Hexagonal TaPtSi from first principles

This crystal was modelled from TiPtSi (Pnma) by relaxing it anew from a structure of space group P-62m, then replacing Ti by Ta.

How was it computed?
We optimised the atoms and lattice with plane-wave r2SCAN in VASP, keeping the symmetry. For comparison we relaxed it with PBEsol (VASP) and the machine-learned potential SevenNet-l3i5.

Computing times, on virtual CPUs of a shared Intel Xeon server
Method | k-points | One run
r2SCAN (VASP) | 6×6×9 | not given
r2SCAN (GPAW) | 6×6×9 | 7.5 min on 8 CPUs
PBEsol (VASP) | 6×6×9 | not given
MGGAC (VASP) | 6×6×9 | not given
LAK (VASP) | 6×6×9 | not given
SevenNet-l3i5 | n/a | 1.1 s on 1 CPU
One run is the wall time to compute the 9-atom cell from scratch, at fixed geometry with those k-points, plus any analysis of its bands, orbitals and charges, which differs between methods.

The density of states is a broadened average over interpolated bands, and can be 20% or more from the value at the Fermi level itself.

Where are the atoms?
data_TaPtSi
_symmetry_space_group_name_H-M 'P-62m'
_symmetry_Int_Tables_number 189
_cell_length_a 6.388
_cell_length_b 6.388
_cell_length_c 3.863
_cell_angle_alpha 90
_cell_angle_beta 90
_cell_angle_gamma 120
loop_
_atom_site_label
_atom_site_fract_x
_atom_site_fract_y
_atom_site_fract_z
Si1 0 0 0
Si2 0.3333 0.6667 0.5
Ta1 0 0.4071 0
Pt1 0 0.7348 0.5

What does the calculation predict?
Property | r2SCAN | PBEsol | SevenNet-l3i5
Formation energy (eV/atom) | −0.700 | −0.725 | −0.652
Volume per atom (Å³) | 15.17 | 14.98 | 15.41
Bulk modulus (GPa) | 239 | 242 | 229
Density of states at E_F (states/eV per atom) | 0.53 | 0.59 | n/a
Shear modulus (GPa) | 115 | 114 | 52
Debye temperature from elasticity (K) | 374 | 372 | 257
Highest phonon at Γ (cm⁻¹) | n/a | 422 | 427

It has no band gap in r2SCAN, and the states at the Fermi level are mainly Ta d and Pt d. Local-orbital BLYP in the program SIESTA disagrees on the formation energy, giving −0.468 eV/atom.

What has been measured?
A sample of this composition has been made, with a cell that fits Pnma (Ackerbauer, 2009).

What is known of its stability?
At 0 K, PBEsol finds no imaginary vibration at the zone centre, though SevenNet-l3i5 finds a vibration that is very soft or unstable.